Relaxed structures: Sc5IrZn4

In Sc5IrZn4, one Sc atom in 20 (site 1 of 3) was replaced by Mg, Mn or Lu. All runs used one cell of 40 atoms, in which the atoms and the lattice relaxed.

Sc5IrZn4 (P4/mmm), relaxed in PBEsol:
{"group": "P4/mmm", "cell": {"a": 3.275, "c": 16.431}, "sites": [["Ir", "1d", 0.5, 0.5, 0.5], ["Sc", "1a", 0, 0, 0], ["Sc", "2g", 0, 0, 0.2029], ["Sc", "2g", 0, 0, 0.4068], ["Zn", "2h", 0.5, 0.5, 0.1009], ["Zn", "2h", 0.5, 0.5, 0.3033]]}

Mg substituting for Sc (site 1 of 3) in Sc5IrZn4 (P4/mmm), 1 in 20, relaxed in r2SCAN:
{"group": "I4/mmm", "cell": {"a": 6.58, "c": 33.214}, "sites": [["Ir", "8f", 0.25, 0.25, 0.25], ["Mg", "2a", 0, 0, 0], ["Sc", "2b", 0, 0, 0.5], ["Sc", "4c", 0, 0.5, 0], ["Sc", "4e", 0, 0, 0.1008], ["Sc", "4e", 0, 0, 0.2028], ["Sc", "4e", 0, 0, 0.2967], ["Sc", "4e", 0, 0, 0.4004], ["Sc", "8g", 0, 0.5, 0.1016], ["Sc", "8g", 0, 0.5, 0.2033], ["Zn", "16m", 0.2439, 0.2439, 0.0498], ["Zn", "16m", 0.246, 0.246, 0.3484]]}

Mg substituting for Sc (site 1 of 3) in Sc5IrZn4 (P4/mmm), 1 in 20, relaxed in PBEsol:
{"group": "I4/mmm", "cell": {"a": 6.536, "c": 32.868}, "sites": [["Ir", "8f", 0.25, 0.25, 0.25], ["Mg", "2a", 0, 0, 0], ["Sc", "2b", 0, 0, 0.5], ["Sc", "4c", 0, 0.5, 0], ["Sc", "4e", 0, 0, 0.1007], ["Sc", "4e", 0, 0, 0.2029], ["Sc", "4e", 0, 0, 0.2968], ["Sc", "4e", 0, 0, 0.3998], ["Sc", "8g", 0, 0.5, 0.1017], ["Sc", "8g", 0, 0.5, 0.2033], ["Zn", "16m", 0.2458, 0.2458, 0.0501], ["Zn", "16m", 0.2469, 0.2469, 0.3485]]}

Mn substituting for Sc (site 1 of 3) in Sc5IrZn4 (P4/mmm), 1 in 20, spin-polarized, relaxed in r2SCAN:
{"group": "I4/mmm", "cell": {"a": 6.56, "c": 33.198}, "sites": [["Ir", "8f", 0.25, 0.25, 0.25], ["Mn", "2a", 0, 0, 0], ["Sc", "2b", 0, 0, 0.5], ["Sc", "4c", 0, 0.5, 0], ["Sc", "4e", 0, 0, 0.1015], ["Sc", "4e", 0, 0, 0.2021], ["Sc", "4e", 0, 0, 0.2965], ["Sc", "4e", 0, 0, 0.4028], ["Sc", "8g", 0, 0.5, 0.1009], ["Sc", "8g", 0, 0.5, 0.203], ["Zn", "16m", 0.236, 0.236, 0.0484], ["Zn", "16m", 0.2425, 0.2425, 0.3492]]}

Mn substituting for Sc (site 1 of 3) in Sc5IrZn4 (P4/mmm), 1 in 20, spin-polarized, relaxed in PBEsol:
{"group": "I4/mmm", "cell": {"a": 6.51, "c": 32.795}, "sites": [["Ir", "8f", 0.25, 0.25, 0.25], ["Mn", "2a", 0, 0, 0], ["Sc", "2b", 0, 0, 0.5], ["Sc", "4c", 0, 0.5, 0], ["Sc", "4e", 0, 0, 0.1017], ["Sc", "4e", 0, 0, 0.202], ["Sc", "4e", 0, 0, 0.2965], ["Sc", "4e", 0, 0, 0.4036], ["Sc", "8g", 0, 0.5, 0.1006], ["Sc", "8g", 0, 0.5, 0.2029], ["Zn", "16m", 0.2337, 0.2337, 0.0478], ["Zn", "16m", 0.242, 0.242, 0.3495]]}

Lu substituting for Sc (site 1 of 3) in Sc5IrZn4 (P4/mmm), 1 in 20, relaxed in r2SCAN:
{"group": "I4/mmm", "cell": {"a": 6.608, "c": 33.29}, "sites": [["Ir", "8f", 0.25, 0.25, 0.25], ["Lu", "2a", 0, 0, 0], ["Sc", "2b", 0, 0, 0.5], ["Sc", "4c", 0, 0.5, 0], ["Sc", "4e", 0, 0, 0.1014], ["Sc", "4e", 0, 0, 0.2039], ["Sc", "4e", 0, 0, 0.2966], ["Sc", "4e", 0, 0, 0.3967], ["Sc", "8g", 0, 0.5, 0.1017], ["Sc", "8g", 0, 0.5, 0.2036], ["Zn", "16m", 0.2435, 0.2435, 0.4485], ["Zn", "16m", 0.2473, 0.2473, 0.1522]]}

Lu substituting for Sc (site 1 of 3) in Sc5IrZn4 (P4/mmm), 1 in 20, relaxed in PBEsol:
{"group": "I4/mmm", "cell": {"a": 6.56, "c": 32.954}, "sites": [["Ir", "8f", 0.25, 0.25, 0.25], ["Lu", "2a", 0, 0, 0], ["Sc", "2b", 0, 0, 0.5], ["Sc", "4c", 0, 0.5, 0], ["Sc", "4e", 0, 0, 0.1015], ["Sc", "4e", 0, 0, 0.2039], ["Sc", "4e", 0, 0, 0.2966], ["Sc", "4e", 0, 0, 0.3967], ["Sc", "8g", 0, 0.5, 0.1018], ["Sc", "8g", 0, 0.5, 0.2036], ["Zn", "16m", 0.2436, 0.2436, 0.4484], ["Zn", "16m", 0.2472, 0.2472, 0.1521]]}
